Relaxed structures: CaRhSn2

Films of CaRhSn2 with (001) faces were cut to different thicknesses. Each has the bulk's composition, and bare surfaces. The in-plane lattice was held at the bulk's, and all atoms relaxed.

CaRhSn2 (Cmcm), relaxed in r2SCAN:
{"group": "Cmcm", "cell": {"a": 4.35, "b": 10.918, "c": 7.488}, "sites": [["Ca", "4c", 0, 0.0658, 0.75], ["Rh", "4c", 0, 0.2108, 0.25], ["Sn", "8f", 0, 0.3547, 0.5474]]}

CaRhSn2 (Cmcm), relaxed in PBEsol:
{"group": "Cmcm", "cell": {"a": 4.321, "b": 10.786, "c": 7.453}, "sites": [["Ca", "4c", 0, 0.0668, 0.75], ["Rh", "4c", 0, 0.2105, 0.25], ["Sn", "8f", 0, 0.3559, 0.5468]]}

CaRhSn2 (Cmcm), relaxed in r2SCAN+SOC:
{"group": "Cmcm", "cell": {"a": 4.348, "b": 10.921, "c": 7.486}, "sites": [["Ca", "4c", 0, 0.0659, 0.75], ["Rh", "4c", 0, 0.2107, 0.25], ["Sn", "8f", 0, 0.3547, 0.5474]]}

The (001) surface of CaRhSn2 (Cmcm), 3.7 Å film, relaxed in r2SCAN:
4
Lattice="4.3494 0 0 -2.1747 5.4587 0 0 0 16.029" pbc="T T F"
Sn 0 3.764 6.523
Ca 0 0.764 8.015
Rh 2.175 3.369 8.015
Sn 0 3.764 9.506

The (001) surface of CaRhSn2 (Cmcm), 3.7 Å film, relaxed in PBEsol:
4
Lattice="4.3204 0 0 -2.1602 5.3934 0 0 0 16.029" pbc="T T F"
Sn 0 3.728 6.519
Ca 0 0.753 8.015
Rh 2.16 3.312 8.015
Sn 0 3.728 9.51

The (001) surface of CaRhSn2 (Cmcm), 3.7 Å film, relaxed in r2SCAN+SOC:
4
Lattice="4.3479 0 0 -2.174 5.4603 0 0 0 16.029" pbc="T T F"
Sn 0 3.769 6.523
Ca 0 0.762 8.015
Rh 2.174 3.365 8.015
Sn 0 3.769 9.506

The (001) surface of CaRhSn2 (Cmcm), 7.5 Å film, relaxed in r2SCAN:
8
Lattice="4.3494 0 0 -2.1747 5.4587 0 0 0 19.7551" pbc="T T F"
Sn 0 3.545 6.605
Ca 0 0.588 7.865
Rh 2.175 3.106 8.004
Sn 0 3.901 9.584
Sn 2.175 1.558 10.171
Rh 0 2.353 11.751
Ca 2.175 4.871 11.89
Sn 2.175 1.914 13.15

The (001) surface of CaRhSn2 (Cmcm), 7.5 Å film, relaxed in PBEsol:
8
Lattice="4.3204 0 0 -2.1602 5.3934 0 0 0 19.7551" pbc="T T F"
Sn 0 3.526 6.601
Ca 0 0.6 7.897
Rh 2.16 3.072 8.006
Sn 0 3.859 9.578
Sn 2.16 1.535 10.177
Rh 0 2.322 11.749
Ca 2.16 4.793 11.858
Sn 2.16 1.867 13.154

The (001) surface of CaRhSn2 (Cmcm), 7.5 Å film, relaxed in r2SCAN+SOC:
8
Lattice="4.3479 0 0 -2.174 5.4603 0 0 0 19.7551" pbc="T T F"
Sn 0 3.549 6.606
Ca 0 0.59 7.864
Rh 2.174 3.109 8.006
Sn 0 3.902 9.585
Sn 2.174 1.558 10.17
Rh 0 2.351 11.749
Ca 2.174 4.87 11.891
Sn 2.174 1.911 13.149

The (001) surface of CaRhSn2 (Cmcm), 11.2 Å film, relaxed in r2SCAN:
12
Lattice="4.3494 0 0 -2.1747 5.4587 0 0 0 23.4812" pbc="T T F"
Sn 0 3.638 6.557
Ca 0 0.69 7.871
Rh 2.175 3.205 7.989
Sn 0 3.943 9.528
Sn 2.175 1.663 10.186
Rh 0 2.378 11.741
Ca 2.175 4.839 11.741
Sn 2.175 1.663 13.296
Sn 0 3.943 13.953
Rh 2.175 3.205 15.492
Ca 0 0.69 15.61
Sn 0 3.638 16.924

The (001) surface of CaRhSn2 (Cmcm), 11.2 Å film, relaxed in PBEsol:
12
Lattice="4.3204 0 0 -2.1602 5.3934 0 0 0 23.4812" pbc="T T F"
Sn 0 3.614 6.568
Ca 0 0.695 7.915
Rh 2.16 3.166 8.007
Sn 0 3.901 9.54
Sn 2.16 1.621 10.197
Rh 0 2.343 11.741
Ca 2.16 4.758 11.741
Sn 2.16 1.621 13.284
Sn 0 3.901 13.941
Rh 2.16 3.166 15.474
Ca 0 0.695 15.567
Sn 0 3.614 16.913

The (001) surface of CaRhSn2 (Cmcm), 11.2 Å film, relaxed in r2SCAN+SOC:
12
Lattice="4.3479 0 0 -2.174 5.4603 0 0 0 23.4812" pbc="T T F"
Sn 0 3.639 6.559
Ca 0 0.691 7.871
Rh 2.174 3.207 7.991
Sn 0 3.944 9.529
Sn 2.174 1.663 10.185
Rh 0 2.377 11.741
Ca 2.174 4.84 11.741
Sn 2.174 1.663 13.296
Sn 0 3.944 13.952
Rh 2.174 3.207 15.491
Ca 0 0.691 15.611
Sn 0 3.639 16.922

The (001) surface of CaRhSn2 (Cmcm), 14.9 Å film, relaxed in r2SCAN:
16
Lattice="4.3494 0 0 -2.1747 5.4587 0 0 0 27.2073" pbc="T T F"
Sn 0 3.585 6.575
Ca 0 0.632 7.856
Rh 2.175 3.159 8
Sn 0 3.879 9.539
Sn 2.175 1.585 10.171
Rh 0 2.303 11.736
Ca 2.175 4.752 11.747
Sn 2.175 1.597 13.231
Sn 0 3.862 13.976
Ca 0 0.707 15.461
Rh 2.175 3.155 15.471
Sn 0 3.874 17.036
Sn 2.175 1.579 17.668
Rh 0 2.299 19.208
Ca 2.175 4.827 19.352
Sn 2.175 1.874 20.632

The (001) surface of CaRhSn2 (Cmcm), 14.9 Å film, relaxed in PBEsol:
16
Lattice="4.3204 0 0 -2.1602 5.3934 0 0 0 27.2073" pbc="T T F"
Sn 0 3.571 6.596
Ca 0 0.648 7.909
Rh 2.16 3.131 8.025
Sn 0 3.846 9.561
Sn 2.16 1.557 10.192
Rh 0 2.275 11.745
Ca 2.16 4.683 11.756
Sn 2.16 1.562 13.24
Sn 0 3.831 13.968
Ca 0 0.711 15.451
Rh 2.16 3.119 15.463
Sn 0 3.837 17.015
Sn 2.16 1.547 17.647
Rh 0 2.262 19.183
Ca 2.16 4.745 19.298
Sn 2.16 1.823 20.612

The (001) surface of CaRhSn2 (Cmcm), 14.9 Å film, relaxed in r2SCAN+SOC:
16
Lattice="4.3479 0 0 -2.174 5.4603 0 0 0 27.2073" pbc="T T F"
Sn 0 3.588 6.579
Ca 0 0.635 7.856
Rh 2.174 3.162 8.003
Sn 0 3.882 9.541
Sn 2.174 1.585 10.172
Rh 0 2.304 11.737
Ca 2.174 4.753 11.747
Sn 2.174 1.597 13.232
Sn 0 3.863 13.975
Ca 0 0.708 15.46
Rh 2.174 3.156 15.47
Sn 0 3.876 17.035
Sn 2.174 1.579 17.666
Rh 0 2.298 19.204
Ca 2.174 4.826 19.352
Sn 2.174 1.872 20.629
